Computed properties of In3Al2Sb4As (Imm2)

In3Al2Sb4As was built from In3Al2P4As (Imm2; itself made from InP by substitution) by replacing P by Sb.

Method
VASP relaxed the cell in r2SCAN, with PBE PAW potentials (Al, As, In_d, Sb), a 520 eV cutoff, Gaussian smearing of 0.1 eV. That geometry also served for the hybrid B3PW91 (VASP). A copy was also relaxed with PBEsol (VASP).

Computing times, on virtual CPUs of a shared Intel Xeon server
Method | k-points | One run
r2SCAN (VASP) | 6×6×6 | 3.3 min on 6 CPUs
PBEsol (VASP) | 6×6×6 | 3.9 min on 2 CPUs
r2SCAN+D3(BJ) (VASP) | 6×6×6 | 4.4 min on 4 CPUs
mBEEF (VASP) | 6×6×6 | 3.5 min on 4 CPUs
B3PW91 (VASP) | 3×3×3 | 4.8 min on 6 CPUs
One run is the wall time to compute the 10-atom cell from scratch, at fixed geometry with those k-points, plus any analysis of its bands, orbitals and charges, which differs between methods.

Spin-orbit coupling is left out of the properties listed below, though the crystal holds Sb. B3PW91 is Becke's global hybrid of three parameters, with PW91 correlation.

Structure
data_In3Al2Sb4As
_symmetry_space_group_name_H-M 'Imm2'
_symmetry_Int_Tables_number 44
_cell_length_a 4.452
_cell_length_b 4.471
_cell_length_c 31.498
_cell_angle_alpha 90
_cell_angle_beta 90
_cell_angle_gamma 90
loop_
_atom_site_label
_atom_site_fract_x
_atom_site_fract_y
_atom_site_fract_z
Al1 0 0 0.2013
Al2 0 0 0.4043
Sb1 0 0.5 0.1539
Sb2 0.5 0 0.249
Sb3 0 0.5 0.3574
Sb4 0.5 0 0.0458
As1 0.5 0 0.4442
In1 0 0 0.9917
In2 0 0 0.5994
In3 0 0 0.8031

Properties
Band gap (eV): r2SCAN gives 0.57, B3PW91 gives 1.09, PBEsol gives 0.16
Formation energy (eV/atom): r2SCAN gives −0.270, PBEsol gives −0.107
Volume per atom (Å³): r2SCAN gives 31.35, PBEsol gives 30.99
Bulk modulus (GPa): r2SCAN gives 51, PBEsol gives 49

In r2SCAN the gap is direct; the valence edge is mainly Sb p.

Stability
At 0 K, PBEsol finds no imaginary vibration at the zone centre.